Relaxed structures: TiMoN2

In TiMoN2, every Ti atom was replaced by Cr, Zr, Hf or W. Each began in the structure of TiMoN2, and the atoms and the lattice relaxed within its symmetry.

TiMoN2 (P-3m1), relaxed in TPSS (VASP):
{"group": "P-3m1", "cell": {"a": 2.857, "c": 5.586}, "sites": [["Mo", "1a", 0, 0, 0], ["N", "2d", "1/3", "2/3", 0.7408], ["Ti", "1b", 0, 0, 0.5]]}

CrMoN2 (P-3m1), unstable to distortion according to a learned potential, relaxed in TPSS (VASP):
{"group": "P-3m1", "cell": {"a": 2.79, "c": 5.413}, "sites": [["Cr", "1b", 0, 0, 0.5], ["Mo", "1a", 0, 0, 0], ["N", "2d", "1/3", "2/3", 0.7315]]}

ZrMoN2 (P-3m1), unstable to distortion according to a learned potential, relaxed in TPSS (VASP):
{"group": "P-3m1", "cell": {"a": 2.963, "c": 5.861}, "sites": [["Mo", "1a", 0, 0, 0], ["N", "2d", "1/3", "2/3", 0.7622], ["Zr", "1b", 0, 0, 0.5]]}

HfMoN2 (P-3m1), unstable to distortion according to a learned potential, relaxed in TPSS (VASP):
{"group": "P-3m1", "cell": {"a": 2.951, "c": 5.809}, "sites": [["Hf", "1b", 0, 0, 0.5], ["Mo", "1a", 0, 0, 0], ["N", "2d", "1/3", "2/3", 0.7548]]}

WMoN2 (P-3m1), unstable to distortion according to a learned potential, relaxed in PBEsol (VASP):
{"group": "P-3m1", "cell": {"a": 2.832, "c": 5.696}, "sites": [["Mo", "1a", 0, 0, 0], ["N", "2d", "1/3", "2/3", 0.7489], ["W", "1b", 0, 0, 0.5]]}

WMoN2 (P-3m1), unstable to distortion according to a learned potential, relaxed in TPSS (VASP):
{"group": "P-3m1", "cell": {"a": 2.852, "c": 5.77}, "sites": [["Mo", "1a", 0, 0, 0], ["N", "2d", "1/3", "2/3", 0.7489], ["W", "1b", 0, 0, 0.5]]}

ZrMoN2 (P-3m1), held on the lattice of TiMoN2, relaxed in PBEsol (VASP):
{"group": "P-3m1", "cell": {"a": 2.833, "c": 5.532}, "sites": [["Mo", "1a", 0, 0, 0], ["N", "2d", "1/3", "2/3", 0.7631], ["Zr", "1b", 0, 0, 0.5]]}

ZrMoN2 (P-3m1), held on the lattice of TiMoN2, relaxed in TPSS (VASP):
{"group": "P-3m1", "cell": {"a": 2.858, "c": 5.585}, "sites": [["Mo", "1a", 0, 0, 0], ["N", "2d", "1/3", "2/3", 0.7615], ["Zr", "1b", 0, 0, 0.5]]}
